Relaxed structures: Ti3AgS3

Films of Ti3AgS3 with (0001) faces were cut to different thicknesses. Each has the bulk's composition, and bare surfaces. Indices refer to the conventional cell of the ordered crystal (P63/mmc). The in-plane lattice was held at the bulk's, and all atoms relaxed.

The (0001) surface of Ti3AgS3 (P63/mmc), 4.5 Å film, relaxed in LDA (VASP):
14
Lattice="8.0099 0 0 -4.0049 6.9368 0 0 0 15.235" pbc="T T F"
S 0 2.272 6.085
S -2.037 5.801 6.085
S 2.037 5.801 6.085
Ti 1.868 1.078 6.776
Ti 6.142 1.078 6.776
Ti 4.005 4.78 6.776
Ag 0 4.625 7.409
Ag 4.005 2.312 7.826
Ti 0 2.157 8.459
Ti -2.137 5.858 8.459
Ti 2.137 5.858 8.459
S 1.967 1.136 9.15
S 6.042 1.136 9.15
S 4.005 4.665 9.15

The (0001) surface of Ti3AgS3 (P63/mmc), 6.7 Å film, relaxed in LDA (VASP):
21
Lattice="8.0099 0 0 -4.0049 6.9368 0 0 0 17.4699" pbc="T T F"
Ag 4.005 2.312 5.564
S 0 2.334 6.337
S -1.984 5.77 6.337
S 1.984 5.77 6.337
Ti 1.898 1.096 6.574
Ti 6.112 1.096 6.574
Ti 4.005 4.745 6.574
S 2.397 1.384 8.735
S 5.613 1.384 8.735
Ti 0 1.731 8.735
S 4.005 4.169 8.735
Ag 0 4.625 8.735
Ti -2.506 6.071 8.735
Ti 2.506 6.071 8.735
Ti 1.898 1.096 10.896
Ti 6.112 1.096 10.896
Ti 4.005 4.745 10.896
S 0 2.334 11.133
S -1.984 5.77 11.133
S 1.984 5.77 11.133
Ag 4.005 2.312 11.906

The (0001) surface of Ti3AgS3 (P63/mmc), 8.9 Å film, relaxed in LDA (VASP):
28
Lattice="8.0099 0 0 -4.0049 6.9368 0 0 0 19.7049" pbc="T T F"
Ag 4.005 2.312 5.565
S 0 2.318 6.238
S -1.997 5.778 6.238
S 1.997 5.778 6.238
Ti 1.924 1.111 6.66
Ti 6.086 1.111 6.66
Ti 4.005 4.715 6.66
Ag 0 4.625 7.563
Ti 0 1.874 8.64
Ti -2.382 6 8.64
Ti 2.382 6 8.64
S 2.322 1.341 8.866
S 5.688 1.341 8.866
S 4.005 4.255 8.866
S 0 2.682 10.839
S -1.683 5.596 10.839
S 1.683 5.596 10.839
Ti 1.623 0.937 11.064
Ti 6.387 0.937 11.064
Ti 4.005 5.063 11.064
Ag 4.005 2.312 12.142
Ti 0 2.221 13.045
Ti -2.081 5.826 13.045
Ti 2.081 5.826 13.045
S 2.008 1.159 13.467
S 6.002 1.159 13.467
S 4.005 4.619 13.467
Ag 0 4.625 14.14

The (0001) surface of Ti3AgS3 (P63/mmc), 11.2 Å film, relaxed in LDA (VASP):
35
Lattice="8.0099 0 0 -4.0049 6.9368 0 0 0 21.9398" pbc="T T F"
S 0 2.542 6.159
S -1.803 5.666 6.159
S 1.803 5.666 6.159
Ti 1.515 0.875 6.597
Ti 6.495 0.875 6.597
Ti 4.005 5.187 6.597
Ag 4.005 2.312 6.994
Ag 0 4.625 7.602
Ti 0 2.146 8.661
Ti -2.146 5.864 8.661
Ti 2.146 5.864 8.661
S 2.203 1.272 8.772
S 5.807 1.272 8.772
S 4.005 4.393 8.772
Ti 1.467 0.847 10.97
Ti 6.543 0.847 10.97
Ag 4.005 2.312 10.97
S 0 2.739 10.97
Ti 4.005 5.242 10.97
S -1.633 5.567 10.97
S 1.633 5.567 10.97
S 2.203 1.272 13.167
S 5.807 1.272 13.167
S 4.005 4.393 13.167
Ti 0 2.146 13.279
Ti -2.146 5.864 13.279
Ti 2.146 5.864 13.279
Ag 0 4.625 14.338
Ag 4.005 2.312 14.945
Ti 1.515 0.875 15.343
Ti 6.495 0.875 15.343
Ti 4.005 5.187 15.343
S 0 2.542 15.781
S -1.803 5.666 15.781
S 1.803 5.666 15.781
